Relaxed structures: SbI3

Biaxial strain was applied to a sheet of SbI3 in its plane. Positive strain is tensile. Only the atoms relaxed in the strained cells.

A sheet of SbI3, relaxed in r2SCAN (VASP):
8
Lattice="7.5548 0 0 -3.7774 6.5427 0 0 0 16.5696" pbc="T T F"
I 5.088 0.09 6.509
I 1.311 2.091 6.509
I 4.933 4.362 6.509
Sb 0 0 8.285
Sb 3.777 2.181 8.285
I 2.467 0.09 10.06
I 6.244 2.091 10.06
I 2.622 4.362 10.06

A sheet of SbI3, relaxed in LDA (VASP):
8
Lattice="7.2611 0 0 -3.6305 6.2883 0 0 0 16.5696" pbc="T T F"
I 4.842 0.003 6.522
I 1.212 2.093 6.522
I 4.837 4.192 6.522
Sb 0 0 8.285
Sb 3.631 2.096 8.285
I 2.419 0.003 10.048
I 6.049 2.093 10.048
I 2.424 4.192 10.048

A sheet of SbI3, -1.6% biaxial strain in its plane, relaxed in r2SCAN (VASP):
8
Lattice="7.4337 0 0 -3.7168 6.4378 0 0 0 16.5696" pbc="T T F"
I 4.989 0.057 6.491
I 1.272 2.089 6.491
I 4.89 4.292 6.491
Sb 0 0 8.285
Sb 3.717 2.146 8.285
I 2.445 0.057 10.079
I 6.162 2.089 10.079
I 2.544 4.292 10.079

A sheet of SbI3, -1.6% biaxial strain in its plane, relaxed in PBEsol (GPAW):
8
Lattice="7.307 0 0 -3.6535 6.3281 0 0 0 16.5696" pbc="T T F"
I 4.89 0.032 6.497
I 1.236 2.077 6.497
I 4.834 4.219 6.497
Sb 0 0 8.285
Sb 3.654 2.109 8.285
I 2.417 0.032 10.072
I 6.071 2.077 10.072
I 2.473 4.219 10.072

A sheet of SbI3, -1.6% biaxial strain in its plane, relaxed in LDA (SIESTA):
8
Lattice="7.1277 0 0 -3.5638 6.1728 0 0 0 16.5696" pbc="T T F"
I 1.163 2.101 6.482
I -2.326 4.115 6.482
I 1.163 6.13 6.482
Sb 0 0 8.285
Sb 3.564 2.058 8.285
I -1.163 2.101 10.087
I 2.326 4.115 10.087
I -1.163 6.13 10.087

A sheet of SbI3, -0.8% biaxial strain in its plane, relaxed in r2SCAN (VASP):
8
Lattice="7.4941 0 0 -3.7471 6.4901 0 0 0 16.5696" pbc="T T F"
I 5.038 0.073 6.501
I 1.291 2.091 6.501
I 4.912 4.327 6.501
Sb 0 0 8.285
Sb 3.747 2.163 8.285
I 2.456 0.073 10.069
I 6.203 2.091 10.069
I 2.582 4.327 10.069

A sheet of SbI3, -0.8% biaxial strain in its plane, relaxed in PBEsol (GPAW):
8
Lattice="7.3664 0 0 -3.6832 6.3795 0 0 0 16.5696" pbc="T T F"
I 4.939 0.049 6.506
I 1.256 2.077 6.506
I 4.854 4.253 6.506
Sb 0 0 8.285
Sb 3.683 2.127 8.285
I 2.427 0.049 10.063
I 6.11 2.077 10.063
I 2.512 4.253 10.063

A sheet of SbI3, -0.8% biaxial strain in its plane, relaxed in LDA (SIESTA):
8
Lattice="7.1856 0 0 -3.5928 6.2229 0 0 0 16.5696" pbc="T T F"
I 1.178 2.107 6.495
I -2.357 4.149 6.495
I 1.178 6.19 6.495
Sb 0 0 8.285
Sb 3.593 2.074 8.285
I -1.178 2.107 10.075
I 2.357 4.149 10.075
I -1.178 6.19 10.075

A sheet of SbI3, +0.8% biaxial strain in its plane, relaxed in r2SCAN (VASP):
8
Lattice="7.615 0 0 -3.8075 6.5948 0 0 0 16.5696" pbc="T T F"
I 5.138 0.107 6.518
I 1.331 2.091 6.518
I 4.953 4.397 6.518
Sb 0 0 8.285
Sb 3.807 2.198 8.285
I 2.477 0.107 10.052
I 6.284 2.091 10.052
I 2.662 4.397 10.052

A sheet of SbI3, +0.8% biaxial strain in its plane, relaxed in PBEsol (GPAW):
8
Lattice="7.4853 0 0 -3.7426 6.4824 0 0 0 16.5696" pbc="T T F"
I 5.04 0.086 6.522
I 1.297 2.075 6.522
I 4.891 4.322 6.522
Sb 0 0 8.285
Sb 3.743 2.161 8.285
I 2.446 0.086 10.047
I 6.188 2.075 10.047
I 2.594 4.322 10.047

A sheet of SbI3, +0.8% biaxial strain in its plane, relaxed in LDA (SIESTA):
8
Lattice="7.3015 0 0 -3.6508 6.3233 0 0 0 16.5696" pbc="T T F"
I 1.212 2.116 6.517
I -2.424 4.216 6.517
I 1.212 6.315 6.517
Sb 0 0 8.285
Sb 3.651 2.108 8.285
I -1.212 2.116 10.052
I 2.424 4.216 10.052
I -1.212 6.315 10.052

A sheet of SbI3, +1.6% biaxial strain in its plane, relaxed in r2SCAN (VASP):
8
Lattice="7.6754 0 0 -3.8377 6.6471 0 0 0 16.5696" pbc="T T F"
I 5.189 0.126 6.525
I 1.352 2.09 6.525
I 4.972 4.431 6.525
Sb 0 0 8.285
Sb 3.838 2.216 8.285
I 2.486 0.126 10.044
I 6.324 2.09 10.044
I 2.704 4.431 10.044

A sheet of SbI3, +1.6% biaxial strain in its plane, relaxed in PBEsol (GPAW):
8
Lattice="7.5447 0 0 -3.7723 6.5339 0 0 0 16.5696" pbc="T T F"
I 5.091 0.106 6.529
I 1.319 2.072 6.529
I 4.907 4.356 6.529
Sb 0 0 8.285
Sb 3.772 2.178 8.285
I 2.454 0.106 10.04
I 6.226 2.072 10.04
I 2.637 4.356 10.04

A sheet of SbI3, +1.6% biaxial strain in its plane, relaxed in LDA (VASP):
8
Lattice="7.377 0 0 -3.6885 6.3887 0 0 0 16.5696" pbc="T T F"
I 4.938 0.035 6.54
I 1.25 2.095 6.54
I 4.878 4.259 6.54
Sb 0 0 8.285
Sb 3.688 2.13 8.285
I 2.439 0.035 10.029
I 6.127 2.095 10.029
I 2.499 4.259 10.029
